Computed properties of Ta2VFe (Pm-3m)

This crystal was modelled from Ta2CrFe (Fm-3m) by rearranging the Cr and Fe atoms into a pattern of space group Pm-3m, then replacing Cr by V.

How was it computed?
The geometry is from r2SCAN (VASP, 500 eV cutoff) under symmetry constraints. Single-point runs followed with TM (VASP). Values from PBEsol (VASP) and the machine-learned potential PET-OMat-S follow a separate relaxation.

Computing times, on virtual CPUs of a shared AMD EPYC server
Method | k-points | One run
r2SCAN (VASP) | 5×5×5 | not given
r2SCAN (GPAW) | 5×5×5 | 18 min on 8 CPUs
PBEsol (VASP) | 5×5×5 | not given
TM (VASP) | 5×5×5 | not given
PET-OMat-S | n/a | under 1 s on 1 CPU
PBEsol+DMFT (w2dynamics) | 6×6×6 | not given
One run is the wall time to compute the 16-atom cell from scratch, at fixed geometry with those k-points, plus any analysis of its bands, orbitals and charges, which differs between methods. DMFT's k-points and times are for primitive cells, which can have fewer atoms, and one run covers its bands and all the iterations of its loop.

The properties listed below are for a state with no moment on Fe. TM is Tao and Mo's meta-GGA, which comes from an expansion of the density matrix. The density of states is a broadened average over interpolated bands, and can be 20% or more from the value at the Fermi level itself. A review of the runs doubts the formation energy from r2SCAN (VASP), as a missing or small moment may come from starting with too little spin, or none.

Where are the atoms?
The crystal is cubic, Pm-3m (No. 221), with a = 6.178 Å. Its sites are V 3d (0, 0, 1/2), 1a (0, 0, 0); Fe 1b (1/2, 1/2, 1/2), 3c (0, 1/2, 1/2); Ta 8g (0.253, 0.253, 0.253).

What does the calculation predict?
Method | Formation energy (eV/atom) | Volume per atom (Å³) | Bulk modulus (GPa) | Density of states within 0.4 eV of E_F (states/eV per atom)
r2SCAN | −0.012 | 14.74 | n/a | 0.72
PBEsol | −0.137 | 14.43 | n/a | 0.80
PET-OMat-S | −0.115 | 14.98 | 199 | n/a
TM | n/a | n/a | n/a | 0.78

It has no band gap in r2SCAN, and the states at the Fermi level are mainly V d and Fe d. Dynamical mean-field theory (PBEsol+DMFT in w2dynamics; U = 6.6 eV and J = 0.82 eV on Fe d; U = 4.9 eV and J = 0.64 eV on V d) describes the paramagnet at 600 K. Such results depend on U and J. The paramagnet is a Fermi liquid. It has a mass enhancement of 1.3 and no large unscreened d moment.

What is known of its stability?
At 0 K, PET-OMat-S finds no imaginary vibration at the zone centre.